Crystal record: Rb4Mn3CuF12 (Amm2)

The starting structure is that of K4MgCu3F12 (Cmmm), with Mg replaced by Mn, the Cu on one of its sites replaced by Mn, and K replaced by Rb.

Method
VASP relaxed the atoms and the lattice in PBE+U, with PBE PAW potentials (F, Mn_pv, Cu, Rb_sv), a 520 eV cutoff, Gaussian smearing of 0.05 eV, U = 3.9 eV on Mn d and 3×3×5 k-points along the computed cell's own vectors. r2SCAN was run once at that geometry, with no U, from the same starting spins. The spins are collinear and spin–orbit coupling is left out, so no moment has an orbital part. An atom's moment is the part within a sphere round it, so the atoms' moments needn't add up to the cell's. In a test, such moments on V to Ni lay typically 0.2 to 0.4 μB from measured ordered moments. In a test, a search of spin orders like the one below ended with antiparallel spins for three in four known antiferromagnets, and with parallel ones for seven in eight ferromagnets.

Computing times, on virtual CPUs of a shared server
Method | k-points | Work | Runs | Total CPU time
PBE+U (VASP) | 3×3×5 | 1 cell of 20 atoms, relaxed | 12 | 13 h
r2SCAN (VASP) | 3×3×5 | 1 cell of 20 atoms, fixed geometry | 1 | 94 min
A total includes any relaxation, mostly from another method's geometry, and further runs for band edges, spin states, other properties or references, whose cells and meshes can differ.

The relaxed crystal lies within 0.1 Å of the higher symmetry Cmmm. In a test of crystals so near a higher symmetry, about one in twenty had stopped over 1 meV per atom short of its minimum. In a metal, r2SCAN tends to overstate moments. The PBE+U formation energy is against the pure elements, each relaxed by the same method but with no U on Mn. It includes the fitted corrections of Wang et al. (2021) that the Materials Project uses: −0.462 eV for each F and −1.668 eV for each Mn. In a test on known compounds, such values lay typically 0.05 eV per atom from measured enthalpies, and over 0.18 in one case of ten. It doesn't show whether the crystal is stable against other compounds.

Results
Net spin moment of the 20-atom cell: PBE+U gives 4.00 μB, r2SCAN gives 4.00 μB
Formation energy: PBE+U gives −2.856 eV/atom
Volume: PBE+U gives 15.55 Å³ per atom

In PBE+U the state given has antiparallel spins that don't cancel, and no gap or one of under 0.1 eV. Its spins started with sizes of 5 μB on Mn. The crystal was first relaxed from a start with parallel spins, and two other patterns of signs were then tried at that geometry. The lower lay 21 meV per atom of Mn below the first state, so it was relaxed in its turn and is the one given. The first had parallel spins, with a net moment of 14.77 μB for this cell. An order that wasn't tried may lie lower. The relaxation kept the symmetry of the atoms and their starting spins. Any distortions of under 0.02 Å were then averaged out. The crystal started in the space group Cmmm and ended in Amm2. That change may belong to this one state at 0 K, and need not be seen in a sample.

Structure
The crystal is orthorhombic (Amm2). Its 20-atom cell in extended XYZ format, in Å:
20
Lattice="4.2708 -8.5051 0 4.2708 8.5051 0 0 0 4.2821" pbc="T T T"
F 2.125 -0.004 0
F 6.4 -4.249 0
F 6.417 -0.004 0
F 2.141 -4.249 0
F 4.271 -2.079 0
F 4.271 2.052 0
F 4.271 6.392 0
F 4.271 -6.367 0
F 4.271 -0.022 2.141
F 4.271 4.233 2.141
F 4.271 -8.492 2.141
F 4.271 -4.218 2.141
Mn 4.271 -8.498 0
Mn 4.271 -4.23 0
Mn 4.271 4.24 0
Cu 4.271 -0.015 0
Rb 6.372 -2.081 2.141
Rb 6.35 2.078 2.141
Rb 2.17 -2.081 2.141
Rb 2.191 2.078 2.141

Spin moments in μB, in the same order of atoms:
PBE+U: −0.02 0.00 −0.02 0.00 −0.03 −0.04 0.00 0.03 −0.06 −0.04 0.03 0.03 4.60 4.63 −4.67 −0.62 0.00 0.00 0.00 0.00
r2SCAN: 0.00 0.00 0.00 0.00 −0.02 −0.05 0.00 0.05 −0.05 −0.05 0.05 0.05 4.52 4.55 −4.61 −0.62 0.00 0.00 0.00 0.00